SrZn2GeP (I4mm)

This crystal was modelled from SrPd2GeP (I4mm) by replacing Pd by Zn.

Our DFT code relaxed the cell in r2SCAN, with our DFT code's soft PAW datasets, plane waves to 500 eV, Gaussian smearing of 0.1 eV. A copy was also relaxed with PBEsol (our DFT code).

Computing times, on virtual CPUs of a shared AMD EPYC server
Method | k-points | One run
r2SCAN (our DFT code) | 10×10×10 | 63 s on 1 CPU
PBEsol (our DFT code) | 10×10×10 | 27 s on 1 CPU
SCAN (VASP) | 10×10×10 | not given
HSE06 (our DFT code) | 8×8×8 | 56 s on 6 CPUs
One run is the wall time to compute the 5-atom cell from scratch, at fixed geometry with those k-points, plus any analysis of its bands, orbitals and charges, which differs between methods.

The cell's proportions changed by 54% as it relaxed. The formation energy's elemental references include orthorhombic P. The plasma energy is the unscreened one, from the bands' slopes on the Fermi surface, which was sampled on a fine grid of its own, and not on the k-mesh. It is not the plasmon's energy, which is shifted by transitions between bands. Among metals that have been measured, Drude fits to optical data mostly come within 10% of such values for simple and noble metals. They are up to about 40% lower for transition metals and their compounds, and lower still for strongly correlated ones. The mean over directions is a root mean square, and can be far from the value in any one direction: here the values in the basal plane and along c differ by a factor of up to 5.0. In so anisotropic a metal, the value for the direction that conducts least is rough, and can be off twofold or more. The product ρλ of resistivity and mean free path follows from the Fermi surface alone, which was sampled on a fine grid of its own, and not on the k-mesh. It assumes one mean free path λ for all electrons, and gives neither ρ nor λ by itself. The smaller it is, the less resistivity a thin film's or wire's surfaces add. As a guide to real films it is rough: among metals that have been measured, fits to resistivity against thickness match it for some, and are larger for most, at times tenfold. The mean over directions is a harmonic one, and can be far from the value in any one direction: here the values in the basal plane and along c differ more than tenfold.

The crystal is tetragonal (I4mm). Its primitive cell in extended XYZ format, in Å:
5
Lattice="-3.866 0 0 0 3.866 0 1.933 -1.933 -6.9646" pbc="T T T"
P 0 0 -5.131
Ge -1.933 1.933 -1.886
Sr -1.933 1.933 -6.812
Zn -1.933 0 -3.596
Zn 0 1.933 -3.596

Property | r2SCAN | PBEsol
Formation energy (eV/atom) | −0.499 | −0.436
Volume per atom (Å³) | 20.82 | 20.15
Drude plasma energy (mean over directions), in eV | 4.13 | 4.13
Resistivity times mean free path, ρλ (mean over directions), in 10⁻¹⁶ Ω m² | 27.3 | 25.4

It has no band gap in r2SCAN. It has none in HSE06 either. The machine-learned potential MACE-MPA-0 has no result, as it relaxes the crystal to another structure.

At 0 K, PBEsol finds an imaginary vibration in a supercell of 320 atoms, which may only come from too few k-points, though PBEsol in the program VASP finds no imaginary vibration at the zone centre.